Relaxed structures: CaCuO2

Biaxial strain was applied to CaCuO2 in the (100) plane. Positive strain is tensile. The atoms and the rest of the lattice relaxed, so that the only stress is the imposed one.

CaCuO2 (P4/mmm), relaxed in LDA (our DFT code):
{"group": "P4/mmm", "cell": {"a": 3.77, "c": 3.098}, "sites": [["Ca", "1a", 0, 0, 0], ["Cu", "1d", 0.5, 0.5, 0.5], ["O", "2e", 0, 0.5, 0.5]]}

CaCuO2 (P4/mmm), +1% biaxial strain in the (100) plane, relaxed in r2SCAN (our DFT code):
{"group": "Pmmm", "cell": {"a": 3.196, "b": 3.811, "c": 3.872}, "sites": [["Ca", "1a", 0, 0, 0], ["Cu", "1h", 0.5, 0.5, 0.5], ["O", "1d", 0.5, 0, 0.5], ["O", "1f", 0.5, 0.5, 0]]}

CaCuO2 (P4/mmm), +1% biaxial strain in the (100) plane, relaxed in SOGGA (VASP):
{"group": "Pmmm", "cell": {"a": 3.176, "b": 3.796, "c": 3.855}, "sites": [["Ca", "1a", 0, 0, 0], ["Cu", "1h", 0.5, 0.5, 0.5], ["O", "1d", 0.5, 0, 0.5], ["O", "1f", 0.5, 0.5, 0]]}

CaCuO2 (P4/mmm), +1% biaxial strain in the (100) plane, relaxed in HSE06 (our DFT code):
{"group": "Pmmm", "cell": {"a": 3.205, "b": 3.816, "c": 3.881}, "sites": [["Ca", "1a", 0, 0, 0], ["Cu", "1h", 0.5, 0.5, 0.5], ["O", "1d", 0.5, 0, 0.5], ["O", "1f", 0.5, 0.5, 0]]}

CaCuO2 (P4/mmm), +2% biaxial strain in the (100) plane, relaxed in r2SCAN (our DFT code):
{"group": "Pmmm", "cell": {"a": 3.227, "b": 3.79, "c": 3.91}, "sites": [["Ca", "1a", 0, 0, 0], ["Cu", "1h", 0.5, 0.5, 0.5], ["O", "1d", 0.5, 0, 0.5], ["O", "1f", 0.5, 0.5, 0]]}

CaCuO2 (P4/mmm), +2% biaxial strain in the (100) plane, relaxed in SOGGA (VASP):
{"group": "Pmmm", "cell": {"a": 3.207, "b": 3.775, "c": 3.893}, "sites": [["Ca", "1a", 0, 0, 0], ["Cu", "1h", 0.5, 0.5, 0.5], ["O", "1d", 0.5, 0, 0.5], ["O", "1f", 0.5, 0.5, 0]]}

CaCuO2 (P4/mmm), +2% biaxial strain in the (100) plane, relaxed in HSE06 (our DFT code):
{"group": "Pmmm", "cell": {"a": 3.237, "b": 3.791, "c": 3.919}, "sites": [["Ca", "1a", 0, 0, 0], ["Cu", "1h", 0.5, 0.5, 0.5], ["O", "1d", 0.5, 0, 0.5], ["O", "1f", 0.5, 0.5, 0]]}

CaCuO2 (P4/mmm), +3% biaxial strain in the (100) plane, relaxed in r2SCAN (our DFT code):
{"group": "Pmmm", "cell": {"a": 3.259, "b": 3.77, "c": 3.948}, "sites": [["Ca", "1a", 0, 0, 0], ["Cu", "1h", 0.5, 0.5, 0.5], ["O", "1d", 0.5, 0, 0.5], ["O", "1f", 0.5, 0.5, 0]]}

CaCuO2 (P4/mmm), +3% biaxial strain in the (100) plane, relaxed in PBEsol (VASP):
{"group": "Pmmm", "cell": {"a": 3.248, "b": 3.763, "c": 3.939}, "sites": [["Ca", "1a", 0, 0, 0], ["Cu", "1h", 0.5, 0.5, 0.5], ["O", "1d", 0.5, 0, 0.5], ["O", "1f", 0.5, 0.5, 0]]}

CaCuO2 (P4/mmm), +3% biaxial strain in the (100) plane, relaxed in LDA (our DFT code):
{"group": "Pmmm", "cell": {"a": 3.191, "b": 3.708, "c": 3.883}, "sites": [["Ca", "1a", 0, 0, 0], ["Cu", "1h", 0.5, 0.5, 0.5], ["O", "1d", 0.5, 0, 0.5], ["O", "1f", 0.5, 0.5, 0]]}

CaCuO2 (P4/mmm), +3% biaxial strain in the (100) plane, relaxed in SOGGA (VASP):
{"group": "Pmmm", "cell": {"a": 3.239, "b": 3.756, "c": 3.932}, "sites": [["Ca", "1a", 0, 0, 0], ["Cu", "1h", 0.5, 0.5, 0.5], ["O", "1d", 0.5, 0, 0.5], ["O", "1f", 0.5, 0.5, 0]]}

CaCuO2 (P4/mmm), +3% biaxial strain in the (100) plane, relaxed in HSE06 (our DFT code):
{"group": "Pmmm", "cell": {"a": 3.269, "b": 3.769, "c": 3.958}, "sites": [["Ca", "1a", 0, 0, 0], ["Cu", "1h", 0.5, 0.5, 0.5], ["O", "1d", 0.5, 0, 0.5], ["O", "1f", 0.5, 0.5, 0]]}

CaCuO2 (P4/mmm), +3% biaxial strain in the (100) plane, other dimensions held, relaxed in r2SCAN (our DFT code):
{"group": "Pmmm", "cell": {"a": 3.259, "b": 3.833, "c": 3.948}, "sites": [["Ca", "1a", 0, 0, 0], ["Cu", "1h", 0.5, 0.5, 0.5], ["O", "1d", 0.5, 0, 0.5], ["O", "1f", 0.5, 0.5, 0]]}

CaCuO2 (P4/mmm), +3% biaxial strain in the (100) plane, other dimensions held, relaxed in PBEsol (VASP):
{"group": "Pmmm", "cell": {"a": 3.248, "b": 3.824, "c": 3.939}, "sites": [["Ca", "1a", 0, 0, 0], ["Cu", "1h", 0.5, 0.5, 0.5], ["O", "1d", 0.5, 0, 0.5], ["O", "1f", 0.5, 0.5, 0]]}

CaCuO2 (P4/mmm), +3% biaxial strain in the (100) plane, other dimensions held, relaxed in SOGGA (VASP):
{"group": "Pmmm", "cell": {"a": 3.239, "b": 3.817, "c": 3.932}, "sites": [["Ca", "1a", 0, 0, 0], ["Cu", "1h", 0.5, 0.5, 0.5], ["O", "1d", 0.5, 0, 0.5], ["O", "1f", 0.5, 0.5, 0]]}

CaCuO2 (P4/mmm), +3% biaxial strain in the (100) plane, other dimensions held, relaxed in HSE06 (our DFT code):
{"group": "Pmmm", "cell": {"a": 3.269, "b": 3.842, "c": 3.958}, "sites": [["Ca", "1a", 0, 0, 0], ["Cu", "1h", 0.5, 0.5, 0.5], ["O", "1d", 0.5, 0, 0.5], ["O", "1f", 0.5, 0.5, 0]]}
